Na2NbVS4 (P-6m2)

Na2NbVS4 was built from Li2NbVSe4 (P-6m2) by replacing Se by S, then replacing Li by Na.

How was it computed?
We optimised the atoms and lattice with plane-wave PBEsol in VASP, keeping the symmetry. We then ran the hybrid HSE06 (VASP) on the result. For comparison we relaxed it with the machine-learned potential SevenNet-l3i5 and r2SCAN (GPAW).

Computing times, on virtual CPUs of a shared Intel Xeon server
Method | k-points | One run
PBEsol (VASP) | 9×9×2 | not given
r2SCAN (GPAW) | 9×9×2 | 3.6 min on 2 CPUs
HSE06 (VASP) | 7×7×2 | not given
RPA@r2SCAN (VASP) | n/a | not given
SevenNet-l3i5 | n/a | under 1 s on 1 CPU
PBEsol+DMFT (w2dynamics) | 14×14×4 | not given
One run is the wall time to compute the 8-atom cell from scratch, at fixed geometry with those k-points, plus any analysis of its bands, orbitals and charges, which differs between methods. Semilocal runs correct the energies, forces and stresses of HSE06 (VASP) for a coarse k-mesh, and a single run's time leaves them out. The RPA's time for a cell covers about twenty starts of its program, on the primitive cell and several k-meshes, which count as one run. DMFT's k-points and times are for primitive cells, which can have fewer atoms, and one run covers its bands and all the iterations of its loop.

The formation energy's elemental references include the S8 molecule. The HSE06 k-mesh is coarse, which can put its gap about 0.05 eV off. A review of the runs doubts the harmonic-mean electron mass from PBEsol (VASP), as the result may have an error that comes from the set-up or the analysis.

Where are the atoms?
The crystal is hexagonal, P-6m2 (No. 187), with a = 3.316 Å, c = 14.074 Å. Its sites are Na 2g (0, 0, 0.2543); V 1b (0, 0, 1/2); S 2h (1/3, 2/3, 0.1110), 2i (2/3, 1/3, 0.3989); Nb 1a (0, 0, 0).

What does the calculation predict?
Band gap (eV): PBEsol gives 0.33, HSE06 gives 0.51, r2SCAN gives 0.26
Formation energy (eV/atom): PBEsol gives −1.218, SevenNet-l3i5 gives −1.104, r2SCAN gives −1.348
Volume per atom (Å³): PBEsol gives 16.75, SevenNet-l3i5 gives 17.47, r2SCAN gives 17.22
Bulk modulus (GPa): PBEsol gives 82, SevenNet-l3i5 gives 60, r2SCAN gives 82
Harmonic-mean electron mass (m_e): PBEsol gives 0.845, HSE06 gives 0.467
Harmonic-mean hole mass (m_e): PBEsol gives 0.87
Shear modulus (GPa): PBEsol gives 53, SevenNet-l3i5 gives 33, r2SCAN gives 55

In PBEsol the gap is indirect; the valence edge is mainly V d and Nb d; the conduction edge is mainly V d. Dynamical mean-field theory (PBEsol+DMFT in w2dynamics; U = 3 eV and J = 0.48 eV on Nb d; U = 4.9 eV and J = 0.64 eV on V d; a static U of 3 eV on S p) describes the paramagnet at 600 K. Such results depend on U and J, and a gap is typically 0.6 eV off. The paramagnet is an insulator, whose states are 84% V and Nb d just below the gap and 82% just above. It has a gap of about 0.2 eV and no large unscreened d moment.

What is known of its stability?
At 0 K, PBEsol finds no imaginary vibration at the zone centre. The RPA's numerical error is about 5 meV per atom in a crystal with a clear gap and 15 in one without, or at times three times that, so it doesn't resolve smaller differences. In RPA@r2SCAN (VASP), at the PBEsol geometry and so with some strain energy, this crystal's formation energy from the elements is −1.389 eV/atom.